Relaxed structures: Ti4In

The outermost plane of In on both faces of a (010) film of Ti4In was replaced by Al, Sn or Tl. The film has 20 atoms in its cell. They relaxed, at the in-plane lattice that an earlier step gave it.

A (010) film of Ti4In, about 8 Å thick ({001} on the underlying tetragonal axes), relaxed in PBEsol (doubtful: the cells may be in different spin or electronic states, so their differences needn't come from the stated change):
20
Lattice="14.8213 0 0 0 3.0501 0 0 0 18.8243" pbc="T T F"
In 7.411 1.525 6.311
Ti 4.318 1.525 6.603
Ti 10.503 1.525 6.603
Ti 1.434 1.525 6.759
Ti 13.388 1.525 6.759
Ti 5.816 0 8.281
Ti 9.006 0 8.281
Ti 2.984 0 8.47
Ti 11.837 0 8.47
In 0 0 8.653
In 7.411 1.525 10.171
Ti 4.426 1.525 10.354
Ti 10.395 1.525 10.354
Ti 1.595 1.525 10.543
Ti 13.226 1.525 10.543
Ti 5.977 0 12.065
Ti 8.844 0 12.065
Ti 3.092 0 12.221
Ti 11.729 0 12.221
In 0 0 12.514

A (010) film of Ti4In, about 8 Å thick ({001} on the underlying tetragonal axes), relaxed in r2SCAN (doubtful: the cells may be in different spin or electronic states, so their differences needn't come from the stated change):
20
Lattice="14.8213 0 0 0 3.0501 0 0 0 18.8243" pbc="T T F"
In 7.411 1.525 6.236
Ti 4.351 1.525 6.524
Ti 10.47 1.525 6.524
Ti 1.439 1.525 6.677
Ti 13.383 1.525 6.677
Ti 5.835 0 8.275
Ti 8.986 0 8.275
Ti 3.011 0 8.423
Ti 11.81 0 8.423
In 0 0 8.596
In 7.411 1.525 10.228
Ti 4.4 1.525 10.401
Ti 10.422 1.525 10.401
Ti 1.575 1.525 10.549
Ti 13.246 1.525 10.549
Ti 5.972 0 12.147
Ti 8.849 0 12.147
Ti 3.06 0 12.3
Ti 11.762 0 12.3
In 0 0 12.589

A (010) film of Ti4In, about 8 Å thick ({001} on the underlying tetragonal axes), with Al for the outermost In, spin-polarized, relaxed in PBEsol:
20
Lattice="14.8213 0 0 0 3.0501 0 0 0 19.2041" pbc="T T F"
Ti 4.385 1.525 6.806
Al 7.411 1.525 6.833
Ti 10.437 1.525 6.806
Ti 1.501 1.525 6.9
Ti 13.32 1.525 6.9
Ti 5.848 0 8.507
Ti 8.973 0 8.507
Ti 3.023 0 8.642
Ti 11.798 0 8.642
In 0 0 8.752
In 7.411 1.525 10.452
Ti 4.388 1.525 10.562
Ti 10.434 1.525 10.562
Ti 1.563 1.525 10.697
Ti 13.258 1.525 10.697
Ti 5.909 0 12.304
Ti 8.912 0 12.304
Al 0 0 12.371
Ti 3.026 0 12.398
Ti 11.795 0 12.398

A (010) film of Ti4In, about 8 Å thick ({001} on the underlying tetragonal axes), with Al for the outermost In, spin-polarized, relaxed in r2SCAN (doubtful):
20
Lattice="14.8213 0 0 0 3.0501 0 0 0 19.2041" pbc="T T F"
Ti 1.644 1.525 6.632
Ti 13.177 1.525 6.632
Ti 4.394 1.525 6.763
Al 7.411 1.525 6.789
Ti 10.427 1.525 6.763
Ti 5.889 0 8.547
Ti 8.933 0 8.547
In 0 0 8.56
Ti 3.062 0 8.634
Ti 11.759 0 8.634
Ti 4.349 1.525 10.57
In 7.411 1.525 10.644
Ti 10.473 1.525 10.57
Ti 1.522 1.525 10.657
Ti 13.299 1.525 10.657
Al 0 0 12.416
Ti 3.017 0 12.441
Ti 11.805 0 12.441
Ti 5.766 0 12.572
Ti 9.055 0 12.572

A (010) film of Ti4In, about 8 Å thick ({001} on the underlying tetragonal axes), with Sn for the outermost In, spin-polarized, relaxed in PBEsol:
20
Lattice="14.8213 0 0 0 3.0501 0 0 0 19.2041" pbc="T T F"
Sn 7.411 1.525 6.471
Ti 4.478 1.525 6.814
Ti 10.344 1.525 6.814
Ti 1.559 1.525 6.865
Ti 13.263 1.525 6.865
Ti 3.03 0 8.61
Ti 5.88 0 8.585
Ti 8.941 0 8.585
Ti 11.791 0 8.61
In 0 0 8.674
In 7.411 1.525 10.53
Ti 1.53 1.525 10.619
Ti 4.38 1.525 10.594
Ti 10.441 1.525 10.594
Ti 13.291 1.525 10.619
Ti 5.852 0 12.339
Ti 8.969 0 12.339
Ti 2.933 0 12.39
Ti 11.888 0 12.39
Sn 0 0 12.733

A (010) film of Ti4In, about 8 Å thick ({001} on the underlying tetragonal axes), with Sn for the outermost In, spin-polarized, relaxed in r2SCAN (doubtful):
20
Lattice="14.8213 0 0 0 3.0501 0 0 0 19.2041" pbc="T T F"
Sn 7.411 1.525 6.449
Ti 1.722 1.525 6.623
Ti 13.099 1.525 6.623
Ti 4.483 1.525 6.745
Ti 10.338 1.525 6.745
In 0 0 8.482
Ti 3.08 0 8.605
Ti 5.905 0 8.646
Ti 8.916 0 8.646
Ti 11.741 0 8.605
Ti 1.505 1.525 10.558
Ti 4.33 1.525 10.599
Ti 10.491 1.525 10.599
Ti 13.316 1.525 10.558
In 7.411 1.525 10.722
Ti 2.928 0 12.459
Ti 11.893 0 12.459
Ti 5.689 0 12.581
Ti 9.133 0 12.581
Sn 0 0 12.755

A (010) film of Ti4In, about 8 Å thick ({001} on the underlying tetragonal axes), with Tl for the outermost In, spin-polarized, relaxed in PBEsol:
20
Lattice="14.8213 0 0 0 3.0501 0 0 0 19.2041" pbc="T T F"
Tl 7.411 1.525 6.396
Ti 4.355 1.525 6.81
Ti 10.467 1.525 6.81
Ti 1.506 1.525 6.872
Ti 13.316 1.525 6.872
Ti 5.835 0 8.53
Ti 8.987 0 8.53
In 0 0 8.745
Ti 2.998 0 8.658
Ti 11.823 0 8.658
Ti 4.412 1.525 10.546
In 7.411 1.525 10.459
Ti 10.409 1.525 10.546
Ti 1.576 1.525 10.674
Ti 13.245 1.525 10.674
Ti 5.905 0 12.332
Ti 8.916 0 12.332
Ti 3.056 0 12.394
Ti 11.765 0 12.394
Tl 0 0 12.809

A (010) film of Ti4In, about 8 Å thick ({001} on the underlying tetragonal axes), with Tl for the outermost In, spin-polarized, relaxed in r2SCAN (doubtful):
20
Lattice="14.8213 0 0 0 3.0501 0 0 0 19.2041" pbc="T T F"
Tl 7.411 1.525 6.377
Ti 1.595 1.525 6.665
Ti 13.226 1.525 6.665
Ti 4.359 1.525 6.753
Ti 10.462 1.525 6.753
In 0 0 8.614
Ti 3.032 0 8.65
Ti 5.853 0 8.558
Ti 8.968 0 8.558
Ti 11.79 0 8.65
Ti 1.558 1.525 10.646
Ti 4.379 1.525 10.554
In 7.411 1.525 10.59
Ti 10.442 1.525 10.554
Ti 13.264 1.525 10.646
Ti 3.051 0 12.451
Ti 5.816 0 12.539
Ti 9.006 0 12.539
Ti 11.77 0 12.451
Tl 0 0 12.827
